Relaxed structures: La3Te2S

One point defect at a time was put into La3Te2S: S vacancy; La vacancy (next to 6 Te); La interstitial. The perfect cell has 24 atoms. Its lattice was held, and the atoms relaxed.

A neutral S vacancy in La3Te2S (P-3m1), 24-atom cell, relaxed in r2SCAN:
{"group": "P-3m1", "cell": {"a": 8.803, "c": 11.141}, "sites": [["La", "1a", 0, 0, 0], ["La", "2d", "1/3", "2/3", 0.6377], ["La", "3e", 0, 0.5, 0], ["La", "6i", 0.1712, 0.3423, 0.3597], ["S", "3f", 0, 0.5, 0.5], ["Te", "2d", "1/3", "2/3", 0.177], ["Te", "6i", 0.1661, 0.3321, 0.8209]]}

A neutral S vacancy in La3Te2S (P-3m1), 24-atom cell, relaxed in PBEsol:
{"group": "P-3m1", "cell": {"a": 8.644, "c": 11.015}, "sites": [["La", "1a", 0, 0, 0], ["La", "2d", "1/3", "2/3", 0.6382], ["La", "3e", 0, 0.5, 0], ["La", "6i", 0.1712, 0.3425, 0.3592], ["S", "3f", 0, 0.5, 0.5], ["Te", "2d", "1/3", "2/3", 0.1777], ["Te", "6i", 0.166, 0.332, 0.8203]]}

A neutral La vacancy (next to 6 Te) in La3Te2S (P-3m1), 24-atom cell, relaxed in r2SCAN:
{"group": "P-3m1", "cell": {"a": 8.803, "c": 11.141}, "sites": [["La", "2d", "1/3", "2/3", 0.6398], ["La", "3e", 0, 0.5, 0], ["La", "6i", 0.1662, 0.3325, 0.3603], ["S", "1b", 0, 0, 0.5], ["S", "3f", 0, 0.5, 0.5], ["Te", "2d", "1/3", "2/3", 0.1783], ["Te", "6i", 0.1642, 0.3283, 0.8245]]}

A neutral La vacancy (next to 6 Te) in La3Te2S (P-3m1), 24-atom cell, relaxed in PBEsol:
{"group": "P-3m1", "cell": {"a": 8.644, "c": 11.015}, "sites": [["La", "2d", "1/3", "2/3", 0.6414], ["La", "3e", 0, 0.5, 0], ["La", "6i", 0.1664, 0.3328, 0.3602], ["S", "1b", 0, 0, 0.5], ["S", "3f", 0, 0.5, 0.5], ["Te", "2d", "1/3", "2/3", 0.1788], ["Te", "6i", 0.1624, 0.3249, 0.8255]]}

A neutral La interstitial in La3Te2S (P-3m1), 24-atom cell, relaxed in r2SCAN:
{"group": "P3m1", "cell": {"a": 8.803, "c": 11.141}, "sites": [["La", "1a", 0, 0, 0.0059], ["La", "1b", "1/3", "2/3", 0.6259], ["La", "1b", "1/3", "2/3", 0.9303], ["La", "1c", "2/3", "1/3", 0.3581], ["La", "3d", 0.1674, 0.3347, 0.368], ["La", "3d", 0.332, 0.166, 0.6272], ["La", "3d", 0.5254, 0.0509, 0.0048], ["S", "1a", 0, 0, 0.4962], ["S", "3d", 0.5013, 0.0026, 0.4981], ["Te", "1b", "1/3", "2/3", 0.1983], ["Te", "1c", "2/3", "1/3", 0.7968], ["Te", "3d", 0.1544, 0.3088, 0.8127], ["Te", "3d", 0.3235, 0.1617, 0.1887]]}

A neutral La interstitial in La3Te2S (P-3m1), 24-atom cell, relaxed in PBEsol:
{"group": "P3m1", "cell": {"a": 8.644, "c": 11.015}, "sites": [["La", "1a", 0, 0, 0.6272], ["La", "1a", 0, 0, 0.9261], ["La", "1b", "1/3", "2/3", 0.3592], ["La", "1c", "2/3", "1/3", 0.0088], ["La", "3d", 0.1912, 0.3823, 0.005], ["La", "3d", 0.3312, 0.1656, 0.3674], ["La", "3d", 0.5002, 0.0003, 0.6272], ["S", "1c", "2/3", "1/3", 0.4957], ["S", "3d", 0.1675, 0.335, 0.4981], ["Te", "1a", 0, 0, 0.1941], ["Te", "1b", "1/3", "2/3", 0.798], ["Te", "3d", 0.3614, 0.1807, 0.8132], ["Te", "3d", 0.5043, 0.0085, 0.1895]]}
